Relaxed structures: Fe2CoPd3

Films of Fe2CoPd3 were cut with (110) or (101) faces. Each has the bulk's composition, and bare surfaces. Indices refer to the conventional cell of the ordered crystal (P4/mmm). On the tetragonal axes of the simpler crystal in which Fe and Co aren't told apart, (110) is of the type {110} and (101) is of the type {301}. The in-plane lattice was held at the bulk's, and all atoms relaxed.

The (110) surface of Fe2CoPd3 (P4/mmm), 11.2 Å film, spin-polarized, relaxed in r2SCAN:
36
Lattice="11.249 0 0 0 3.7957 0 0 0 22.3693" pbc="T T F"
Pd 1.872 0 6.391
Pd 5.624 0 6.373
Pd 9.377 0 6.391
Co 0 1.898 6.538
Fe 3.692 1.898 6.584
Fe 7.557 1.898 6.584
Co 0 0 8.284
Fe 3.738 0 8.3
Fe 7.511 0 8.3
Pd 1.831 1.898 8.34
Pd 5.624 1.898 8.298
Pd 9.418 1.898 8.34
Pd 1.884 0 10.241
Pd 5.624 0 10.223
Pd 9.365 0 10.241
Fe 3.753 1.898 10.214
Fe 7.496 1.898 10.214
Co 0 1.898 10.307
Co 0 0 12.063
Pd 1.884 1.898 12.128
Pd 5.624 1.898 12.147
Pd 9.365 1.898 12.128
Fe 3.753 0 12.155
Fe 7.496 0 12.155
Pd 1.831 0 14.029
Pd 9.418 0 14.029
Pd 5.624 0 14.072
Co 0 1.898 14.085
Fe 3.738 1.898 14.069
Fe 7.511 1.898 14.069
Co 0 0 15.831
Fe 3.692 0 15.786
Fe 7.557 0 15.786
Pd 1.872 1.898 15.979
Pd 5.624 1.898 15.997
Pd 9.377 1.898 15.979

The (110) surface of Fe2CoPd3 (P4/mmm), 11.2 Å film, spin-polarized, relaxed in PBEsol:
36
Lattice="11.1425 0 0 0 3.7477 0 0 0 22.3693" pbc="T T F"
Pd 5.571 0 6.448
Pd 1.859 0 6.487
Pd 9.284 0 6.487
Fe 3.7 1.874 6.629
Fe 7.442 1.874 6.629
Co 0 1.874 6.679
Co 0 0 8.258
Fe 3.714 0 8.346
Fe 7.428 0 8.346
Pd 1.846 1.874 8.383
Pd 5.571 1.874 8.351
Pd 9.296 1.874 8.383
Pd 1.828 0 10.249
Pd 5.571 0 10.241
Pd 9.314 0 10.249
Co 0 1.874 10.304
Fe 3.709 1.874 10.25
Fe 7.434 1.874 10.25
Co 0 0 12.066
Fe 3.709 0 12.119
Fe 7.434 0 12.119
Pd 1.828 1.874 12.12
Pd 5.571 1.874 12.129
Pd 9.314 1.874 12.12
Pd 1.846 0 13.986
Pd 5.571 0 14.018
Pd 9.296 0 13.986
Fe 3.714 1.874 14.024
Fe 7.428 1.874 14.024
Co 0 1.874 14.112
Co 0 0 15.69
Fe 3.7 0 15.74
Fe 7.442 0 15.74
Pd 1.859 1.874 15.882
Pd 5.571 1.874 15.922
Pd 9.284 1.874 15.882

The (101) surface of Fe2CoPd3 (P4/mmm), 10.3 Å film, spin-polarized, relaxed in r2SCAN:
24
Lattice="11.5647 0 0 0 2.684 0 0 0 22.466" pbc="T T F"
Pd 1.501 1.342 6.471
Fe 7.293 0 6.616
Pd 5.16 1.342 7.229
Co 11.059 0 7.513
Fe 3.023 0 8.089
Pd 8.909 1.342 8.071
Fe 6.67 0 8.96
Pd 0.991 1.342 9.133
Pd 4.47 1.342 9.877
Co 10.347 0 9.953
Pd 8.188 1.342 10.732
Fe 2.423 0 10.915
Fe 6.046 0 11.551
Pd 0.281 1.342 11.734
Co 9.687 0 12.513
Pd 3.999 1.342 12.589
Pd 7.478 1.342 13.333
Fe 1.799 0 13.506
Fe 5.446 0 14.377
Pd 11.124 1.342 14.395
Co 8.974 0 14.953
Pd 3.309 1.342 15.237
Fe 1.177 0 15.85
Pd 6.968 1.342 15.995

The (101) surface of Fe2CoPd3 (P4/mmm), 10.3 Å film, spin-polarized, relaxed in PBEsol:
24
Lattice="11.4533 0 0 0 2.65 0 0 0 22.466" pbc="T T F"
Pd 1.441 1.325 6.585
Fe 7.162 0 6.669
Pd 5.081 1.325 7.297
Co 10.898 0 7.591
Pd 8.79 1.325 8.099
Fe 2.984 0 8.165
Fe 6.588 0 9.02
Pd 0.959 1.325 9.19
Co 10.248 0 9.914
Pd 4.425 1.325 9.909
Pd 8.162 1.325 10.742
Fe 2.389 0 10.933
Fe 5.998 0 11.533
Pd 0.225 1.325 11.724
Co 9.593 0 12.552
Pd 3.962 1.325 12.557
Pd 7.429 1.325 13.276
Fe 1.799 0 13.446
Fe 5.403 0 14.301
Pd 11.051 1.325 14.367
Co 8.943 0 14.875
Pd 3.306 1.325 15.169
Fe 1.225 0 15.797
Pd 6.947 1.325 15.881
